Relaxed structures: TiTaRu2

One point defect at a time was put into TiTaRu2: Ru vacancy; Ta vacancy; H interstitial. The perfect cell has 32 atoms. Its lattice was held, and the atoms relaxed.

A neutral Ru vacancy in TiTaRu2 (Fm-3m), 32-atom cell, relaxed in PBE (Quantum ESPRESSO):
{"group": "F-43m", "cell": {"a": 12.512}, "sites": [["Ru", "4a", 0, 0, 0], ["Ru", "4b", 0, 0, 0.5], ["Ru", "4c", 0.25, 0.25, 0.25], ["Ru", "24f", 0, 0, 0.2501], ["Ru", "24g", 0.0019, 0.25, 0.25], ["Ta", "16e", 0.1242, 0.1242, 0.1242], ["Ta", "16e", 0.1283, 0.1283, 0.6283], ["Ti", "16e", 0.1242, 0.1242, 0.3758], ["Ti", "16e", 0.1293, 0.1293, 0.8707]]}

A neutral Ta vacancy in TiTaRu2 (Fm-3m), 32-atom cell, relaxed in PBE (Quantum ESPRESSO):
{"group": "Fm-3m", "cell": {"a": 12.512}, "sites": [["Ru", "32f", 0.1241, 0.1241, 0.3759], ["Ru", "32f", 0.1253, 0.1253, 0.1253], ["Ta", "4b", 0, 0, 0.5], ["Ta", "24d", 0, 0.25, 0.25], ["Ti", "8c", 0.25, 0.25, 0.25], ["Ti", "24e", 0, 0, 0.2415]]}

A neutral H interstitial in TiTaRu2 (Fm-3m), 32-atom cell, relaxed in PBE (Quantum ESPRESSO):
{"group": "Imm2", "cell": {"a": 8.847, "b": 12.512, "c": 8.847}, "sites": [["H", "2a", 0, 0, 0.2537], ["Ru", "4d", 0, 0.1235, 0.7538], ["Ru", "4d", 0, 0.1468, 0.2538], ["Ru", "4d", 0, 0.376, 0.7538], ["Ru", "4d", 0, 0.38, 0.2538], ["Ru", "8e", 0.2488, 0.3745, 0.5035], ["Ru", "8e", 0.2488, 0.3745, 0.0041], ["Ta", "2a", 0, 0, 0.0128], ["Ta", "2a", 0, 0, 0.4948], ["Ta", "2b", 0, 0.5, 0.0008], ["Ta", "2b", 0, 0.5, 0.5068], ["Ta", "8e", 0.2473, 0.2476, 0.7538], ["Ti", "4c", 0.238, 0, 0.2538], ["Ti", "4c", 0.2454, 0, 0.7538], ["Ti", "4d", 0, 0.2508, 0.0027], ["Ti", "4d", 0, 0.2508, 0.5049]]}
